Relaxed structures from a DFT study of interstitial Cu in HfZrO4 (Cmmm)

They can include metastable forms and reference structures, such as a clean host or a free molecule. Learned potentials proposed many of the starting structures, and made any amorphous part.

A periodic cell (CuHf12O48Zr12, charge +3), relaxed in DD-RSH-CAM:
73
Lattice="6.855 -6.8707 0 -6.855 -6.8707 0 0 0 -9.7154" pbc="T T T"
O -2.11 -6.868 -9.713
Hf -0.09 -6.782 -9.693
O 4.764 -6.846 -9.681
Hf -3.41 -3.562 -9.655
O -1.354 -3.447 -9.709
Hf 3.361 -3.381 -9.681
Hf 0.039 -0.044 -9.68
O -1.383 -10.305 -9.644
O 0.027 -12.388 -8.114
Zr 0.052 -10.27 -8.106
O -3.446 -8.995 -8.064
O 3.405 -9.01 -8.11
O -0.002 -8.17 -8.123
Zr -3.453 -6.91 -8.076
Zr 3.466 -6.931 -8.058
O 0.045 -5.528 -8.115
O -3.46 -4.788 -8.068
O 3.343 -4.809 -8.143
Zr -0.019 -3.398 -8.081
O -0.01 -1.306 -8.066
Hf 0.008 -13.657 -6.473
O -1.319 -10.309 -6.457
O 1.312 -10.266 -6.46
Hf 3.412 -10.294 -6.458
O -4.764 -6.867 -6.475
O -2.102 -6.863 -6.482
Hf -0.005 -6.874 -6.5
O 2.094 -6.903 -6.497
O 4.728 -6.859 -6.5
Hf 3.4 -3.512 -6.485
O -1.346 -3.435 -6.475
O 1.317 -3.43 -6.483
Zr -0.058 -10.238 -4.898
O -3.438 -8.991 -4.892
Zr -3.428 -6.899 -4.876
Zr 3.356 -6.899 -4.853
O 0.012 -5.51 -4.89
Zr 0.006 -3.387 -4.883
O -0.002 -1.303 -4.893
O 0.065 -12.359 -4.815
O 3.409 -8.999 -4.835
O 0.002 -8.158 -4.848
O -3.492 -4.769 -4.842
O 3.381 -4.78 -4.843
O -1.357 -10.322 -3.276
Hf -6.808 -6.916 -3.276
O 4.79 -6.864 -3.313
Hf -0.037 -6.736 -3.302
Hf -3.357 -3.516 -3.264
Hf 3.368 -3.383 -3.278
O -4.748 -6.898 -3.235
O -2.094 -6.851 -3.249
O 2.109 -6.898 -3.172
O -1.337 -3.43 -3.245
O 1.31 -3.413 -3.234
O 1.381 -9.975 -2.886
Zr 3.683 -6.675 -1.666
O -0.091 -12.463 -1.629
Zr -0.276 -10.493 -1.576
O -3.409 -8.972 -1.624
O 3.427 -8.95 -1.614
Cu 1.704 -8.584 -1.621
O -0.02 -8.219 -1.628
Zr -3.432 -6.886 -1.628
O -0.032 -5.524 -1.623
O -3.415 -4.774 -1.619
O 3.499 -4.705 -1.614
Zr -0.016 -3.411 -1.614
O -0.038 -1.326 -1.618
O 2.026 -7.194 -0.356
O 1.299 -10.27 -0.07
O -4.757 -6.885 -0.008
O 1.3 -3.399 -0.007
